Ti4Al3 (P6/mmm)

This crystal was derived from Nb4Al3 (P6/mmm) by replacing Nb by Ti.

The geometry is from r2SCAN (our DFT code, 500 eV cutoff) under symmetry constraints. Values from the hybrid HSE06 (our DFT code) and PBEsol (our DFT code) follow a separate relaxation.

Computing times, on virtual CPUs of a shared AMD EPYC server
Method | k-points | One run
r2SCAN (our DFT code) | 8×8×7 | 24 s on 1 CPU
PBEsol (our DFT code) | 8×8×7 | 13 s on 1 CPU
r2SCAN+SOC (our DFT code) | 8×8×7 | 33 s on 1 CPU
TM (VASP) | 8×8×7 | not given
HSEsol (our DFT code) | 7×7×6 | 24 s on 4 CPUs
HSE06 (our DFT code) | 7×7×6 | 23 s on 4 CPUs
PBEsol+DMFT (w2dynamics) | 10×10×10 | not given
One run is the wall time to compute the 7-atom cell from scratch, at fixed geometry with those k-points, plus any analysis of its bands, orbitals and charges, which differs between methods. DMFT's k-points and times are for primitive cells, which can have fewer atoms, and one run covers its bands and all the iterations of its loop.

The resistivity is only the part that phonons cause in a perfect, ordered crystal, by the Boltzmann equation with harmonic phonons and no thermal expansion. In tests, half of 74 compounds measured 1.1 to 2 times r2SCAN's value, or 1.2 to 2.1 times PBEsol's, in part from their defects. A quarter measured more, carbides often several times as much, and a few about a third less than was computed. The mean over directions is the inverse of the mean conductivity, and is near a polycrystal's value. HSE06 tends to make a metal's bands too wide and its moments too large, so a GGA is often nearer to measurement. The density of states is a broadened average over interpolated bands, and can be 20% or more from the value at the Fermi level itself.

Property | Method and value
Formation energy (eV/atom) | r2SCAN gives −0.409, HSE06 gives −0.385, PBEsol gives −0.365
Volume per atom (Å³) | r2SCAN gives 16.17, HSE06 gives 16.07, PBEsol gives 15.90
Resistivity from phonons at 300 K (mean over directions), in μΩ cm | r2SCAN gives 23.4, PBEsol gives 24.6
Bulk modulus (GPa) | PBEsol gives 122
Density of states at E_F (states/eV per atom) | r2SCAN gives 0.53, HSE06 gives 0.39, PBEsol gives 0.59
Shear modulus (GPa) | PBEsol gives 98

It has no band gap in r2SCAN, and the states at the Fermi level are mainly Ti d. It has none in HSEsol or HSE06 either. Dynamical mean-field theory (PBEsol+DMFT in w2dynamics; U = 3.7 eV and J = 0.57 eV on Ti d) describes the paramagnet at 600 K. Such results depend on U and J. The paramagnet is a Fermi liquid. It has a mass enhancement of 1.2 and no large unscreened d moment.

At 0 K, r2SCAN finds no imaginary vibration in a supercell of 56 atoms.

Hexagonal, P6/mmm (No. 191), with a = 5.148 Å, c = 4.932 Å
Al 3g (0, 1/2, 1/2)
Ti 2c (1/3, 2/3, 0), 2e (0, 0, 0.230)